Relaxed structures: BeF2

In BeF2, every F atom was replaced by H, Cl or Br. Each began in the structure of BeF2, and the atoms and the lattice relaxed within its symmetry.

BeF2 (P3121), relaxed in PBE (GPAW):
{"group": "P3_121", "cell": {"a": 4.843, "c": 5.3}, "sites": [["Be", "3a", 0, 0.4721, "2/3"], ["F", "6c", 0.1519, 0.7359, 0.4555]]}

BeH2 (P3121), relaxed in PBE (GPAW):
{"group": "P3_121", "cell": {"a": 4.212, "c": 4.582}, "sites": [["Be", "3a", 0, 0.4729, "2/3"], ["H", "6c", 0.114, 0.7297, 0.4309]]}

BeCl2 (P3121), relaxed in PBE (GPAW):
{"group": "P3_121", "cell": {"a": 5.862, "c": 6.615}, "sites": [["Be", "3a", 0, 0.4601, "2/3"], ["Cl", "6c", 0.0939, 0.7037, 0.4218]]}

BeBr2 (P3121), relaxed in PBE (GPAW):
{"group": "P3_121", "cell": {"a": 6.256, "c": 7.127}, "sites": [["Be", "3a", 0, 0.4599, "2/3"], ["Br", "6c", 0.0862, 0.7004, 0.4182]]}

BeBr2 (P3121), relaxed in PBEsol (Quantum ESPRESSO):
{"group": "P3_121", "cell": {"a": 6.071, "c": 7.017}, "sites": [["Be", "3a", 0, 0.4552, "2/3"], ["Br", "6c", 0.074, 0.6932, 0.4143]]}

BeBr2 (P3121), relaxed in r2SCAN (VASP):
{"group": "P3_121", "cell": {"a": 6.139, "c": 7.08}, "sites": [["Be", "3a", 0, 0.4558, "2/3"], ["Br", "6c", 0.0776, 0.6955, 0.4168]]}
